Crystal record: Ba2ZrMnO6 (Fm-3m)

The starting structure is that of Sr2ZrMnO6 (Fm-3m), with Sr replaced by Ba.

Method
VASP relaxed the atoms and the lattice in PBE+U, with PBE PAW potentials (O, Mn_pv, Zr_sv, Ba_sv_GW), a 520 eV cutoff, Gaussian smearing of 0.05 eV, U = 3.9 eV on Mn d and 5×5×5 k-points along the computed cell's own vectors. r2SCAN was run once at that geometry, with no U, from the same starting spins. The spins are collinear and spin–orbit coupling is left out, so no moment has an orbital part. An atom's moment is the part within a sphere round it, so the atoms' moments needn't add up to the cell's. In a test, such moments on V to Ni lay typically 0.2 to 0.4 μB from measured ordered moments. In a test, a search of spin orders like the one below ended with antiparallel spins for three in four known antiferromagnets, and with parallel ones for seven in eight ferromagnets.

Computing times, on virtual CPUs of a shared Intel Xeon server
Method | k-points | Work | Runs | Total CPU time
PBE+U (VASP) | 5×5×5 | 1 cell of 20 atoms, relaxed | 7 | 1.9 h
r2SCAN (VASP) | 5×5×5 | 1 cell of 20 atoms, fixed geometry | 1 | 53 min
A total includes any relaxation, mostly from another method's geometry, and further runs for band edges, spin states, other properties or references, whose cells and meshes can differ.

The PBE+U formation energy is against the pure elements, each relaxed by the same method but with no U on Mn. It includes the fitted corrections of Wang et al. (2021) that the Materials Project uses: −0.687 eV for each O and −1.668 eV for each Mn. In a test on known compounds, such values lay typically 0.05 eV per atom from measured enthalpies, and over 0.18 in one case of ten. It doesn't show whether the crystal is stable against other compounds.

Structure
The crystal is cubic (Fm-3m). Its 20-atom cell in POSCAR format:
Ba2ZrMnO6
1.0
0 4.0749 4.0749
4.0749 -4.0749 0
4.0749 4.0749 -8.1499
O Mn Zr Ba
12 2 2 4
Direct
0.759 0.6205 0.3795
0.759 0.8795 0.1205
0.759 0.1384 0.3795
0.241 0.8795 0.1205
0.241 0.6205 0.3795
0.241 0.3616 0.1205
0.759 0.1205 0.8795
0.759 0.3795 0.6205
0.759 0.6384 0.8795
0.241 0.3795 0.6205
0.241 0.1205 0.8795
0.241 0.8616 0.6205
0 0 0
0 0.5 0.5
0.5 0.75 0.25
0.5 0.25 0.75
0.25 0.125 0.375
0.75 0.375 0.125
0.25 0.625 0.875
0.75 0.875 0.625

Spin moments in μB, in the same order of atoms:
PBE+U: 0.02 −0.02 0.02 −0.02 0.02 −0.02 −0.02 0.02 −0.02 0.02 −0.02 0.02 3.09 −3.09 0.00 0.00 0.00 0.00 0.00 0.00
r2SCAN: −0.01 0.01 −0.01 0.01 −0.01 0.01 0.01 −0.01 0.01 −0.01 0.01 −0.01 2.85 −2.85 0.00 0.00 0.00 0.00 0.00 0.00

Results
Property | Method and value
Net spin moment of the 20-atom cell | PBE+U gives 0.00 μB, r2SCAN gives 0.00 μB
Formation energy | PBE+U gives −3.099 eV/atom
Volume | PBE+U gives 13.53 Å³ per atom

In PBE+U the state given has antiparallel spins that cancel, and a gap at the computed k-points. Its spins started with sizes of 5 μB on Mn. The cell was doubled to hold this order. The crystal was first relaxed from a start with parallel spins, and two other patterns of signs were then tried at that geometry. The lower lay 14 meV per atom of Mn below the first state, so it was relaxed in its turn and is the one given. The first had parallel spins, with a net moment of 6.00 μB for this cell. An order that wasn't tried may lie lower. The relaxation kept the symmetry of the atoms and their starting spins. Any distortions of under 0.02 Å were then averaged out.